Monoclinic Cs2InBr3Cl2 from first principles

This crystal was derived from Cs2InCl5 (I4mm) by replacing 60% of the Cl by Br in an ordered pattern.

r2SCAN: meta-GGA DFT (VASP), gave the structure
HSE06: hybrid DFT (VASP), relaxed for itself
PBEsol: plane-wave DFT (VASP), relaxed for itself

Computing times, on virtual CPUs of a shared Intel Xeon server
Method | k-points | One run
r2SCAN (VASP) | 5×5×5 | 4.3 min on 2 CPUs
PBEsol (VASP) | 5×5×5 | 3.8 min on 1 CPU
TPSS (VASP) | 5×5×5 | 6.3 min on 2 CPUs
HSE06 (VASP) | 2×2×2 | 5.5 min on 2 CPUs
PBE0 (VASP) | 2×2×2 | 2 min on 8 CPUs
One run is the wall time to compute the 8-atom cell from scratch, at fixed geometry with those k-points, plus any analysis of its bands, orbitals and charges, which differs between methods. Semilocal runs correct the energies, forces and stresses of HSE06 (VASP) and PBE0 (VASP) for a coarse k-mesh, and a single run's time leaves them out.

The formation energy's elemental references include the Br2 molecule. The HSE06 k-mesh is coarse, which can put its gap about 0.1 eV off. A review of the runs doubts the volume per atom and band gap from HSE06 (VASP), as this method may have relaxed the cell to another structure than the given one.

data_Cs2InBr3Cl2
_symmetry_space_group_name_H-M 'Cm'
_symmetry_Int_Tables_number 8
_cell_length_a 10.155
_cell_length_b 11.159
_cell_length_c 7.552
_cell_angle_alpha 90
_cell_angle_beta 132
_cell_angle_gamma 90
loop_
_atom_site_label
_atom_site_fract_x
_atom_site_fract_y
_atom_site_fract_z
Cl1 0.0205 0 0.9868
Br1 0.2467 0.2669 0.0065
Br2 0.5043 0 0.5458
Cl2 0.9609 0 0.439
In1 0.7932 0 0.0048
Cs1 0.2501 0.2557 0.5052

At 0 K, PBEsol finds a vibration that is very soft or unstable, though PBEsol in the program GPAW finds no imaginary vibration at the zone centre.

Property | Method and value
Band gap (eV) | r2SCAN gives 3.29, HSE06 gives 4.28, PBEsol gives 2.76
Formation energy (eV/atom) | r2SCAN gives −1.763, HSE06 gives −1.617, PBEsol gives −1.556
Volume per atom (Å³) | r2SCAN gives 39.75, HSE06 gives 42.53, PBEsol gives 38.15
Bulk modulus (GPa) | r2SCAN gives 10, PBEsol gives 9
Harmonic-mean electron mass (m_e) | r2SCAN gives 0.594, PBEsol gives 0.526

In r2SCAN the gap is direct; the valence edge is mainly Br p; the conduction edge is mainly In s and Br p.